Zr4NbC5 (I4/m)

Zr4NbC5 was derived from Hf4NbC5 (I4/m) by replacing Hf by Zr.

We optimised the atoms and lattice with plane-wave r2SCAN, keeping the symmetry. For comparison we relaxed it with PBEsol and the machine-learned potential SevenNet-l3i5.

Computing times, on virtual CPUs of a shared Intel Xeon server
Method | k-points | One run
r2SCAN | 8×8×8 | 95 s on 1 CPU
PBEsol | 8×8×8 | 63 s on 1 CPU
r2SCAN+SOC | 8×8×8 | 2.6 min on 2 CPUs
HSE06 | 8×8×8 | 2 min on 8 CPUs
SevenNet-l3i5 | n/a | under 1 s on 1 CPU
One run is the wall time to compute the 10-atom cell from scratch, at fixed geometry with those k-points, plus any analysis of its bands, orbitals and charges, which differs between methods.

The formation energy's elemental references include diamond-cubic C. The density of states is a broadened average over interpolated bands, and can be 20% or more from the value at the Fermi level itself.

Method | Formation energy (eV/atom) | Volume per atom (Å³) | Bulk modulus (GPa) | Density of states at E_F (states/eV per atom)
r2SCAN | −1.006 | 12.65 | n/a | 0.20
PBEsol | −0.888 | 12.33 | n/a | 0.22
SevenNet-l3i5 | −0.816 | 12.79 | 232 | n/a

It has no band gap in r2SCAN, and the states at the Fermi level are mainly C p and Zr d. It has none in HSE06 either.

At 0 K, SevenNet-l3i5 finds no imaginary vibration in a supercell of 80 atoms.

The crystal is tetragonal (I4/m). Its primitive cell in POSCAR format:
Zr4NbC5
1.0
-3.6828 3.6828 2.332
3.6828 -3.6828 2.332
3.6828 3.6828 -2.332
C Nb Zr
5 1 4
Direct
0.5 0.5 0
0.0983 0.7062 0.8045
0.9017 0.2938 0.1955
0.2938 0.0983 0.3922
0.7062 0.9017 0.6078
0 0 0
0.2006 0.4005 0.6011
0.7994 0.5995 0.3989
0.5995 0.2006 0.8002
0.4005 0.7994 0.1998